Computed properties of MgAu2AgAl2 (P-3m1)

The starting structure is a calculated one from the Alexandria database (agm004744553).

Method
r2SCAN: meta-GGA DFT (VASP), gave the structure
PBEsol: plane-wave DFT (VASP), relaxed for itself
PET-MAD-S 1.6: machine-learned potential, relaxed for itself

Computing times, on virtual CPUs of a shared Intel Xeon server
Method | k-points | One run
r2SCAN (VASP) | 10×10×7 | not given
r2SCAN (GPAW) | 10×10×7 | 92 s on 8 CPUs
PBEsol (VASP) | 10×10×7 | not given
HSE06 (VASP) | 10×10×6 | not given
HSE12 (VASP) | 10×10×6 | not given
PET-MAD-S 1.6 | n/a | under 1 s on 1 CPU
One run is the wall time to compute the 6-atom cell from scratch, at fixed geometry with those k-points, plus any analysis of its bands, orbitals and charges, which differs between methods. HSE06 (VASP) takes its exact exchange from every second k-point along each axis. HSE12 (VASP) takes its exact exchange from every second k-point along each axis.

The density of states is a broadened average over interpolated bands, and can be 20% or more from the value at the Fermi level itself.

Properties
Property | Method and value
Formation energy (eV/atom) | r2SCAN gives −0.388, PBEsol gives −0.413, PET-MAD-S 1.6 gives −0.374
Volume per atom (Å³) | r2SCAN gives 16.74, PBEsol gives 16.54, PET-MAD-S 1.6 gives 16.87
Bulk modulus (GPa) | PBEsol gives 108, PET-MAD-S 1.6 gives 96
Density of states at E_F (states/eV per atom) | r2SCAN gives 0.24, PBEsol gives 0.25
Highest phonon at Γ (cm⁻¹) | PBEsol gives 273, PET-MAD-S 1.6 gives 264

It has no band gap in r2SCAN. It has none in HSE06 or HSE12 either. The force field EAM disagrees on the volume per atom, giving 18.07 Å³.

Stability
At 0 K, PBEsol finds no imaginary vibration at the zone centre.

Structure
{"space_group": "P-3m1 (No. 164)", "abc_angstrom": [4.492, 4.492, 5.75], "angles": [90, 90, 120], "sites": [["Mg", "1a", 0, 0, 0], ["Al", "2d", 0.6667, 0.3333, 0.2845], ["Ag", "1b", 0, 0, 0.5], ["Au", "2d", 0.3333, 0.6667, 0.234]]}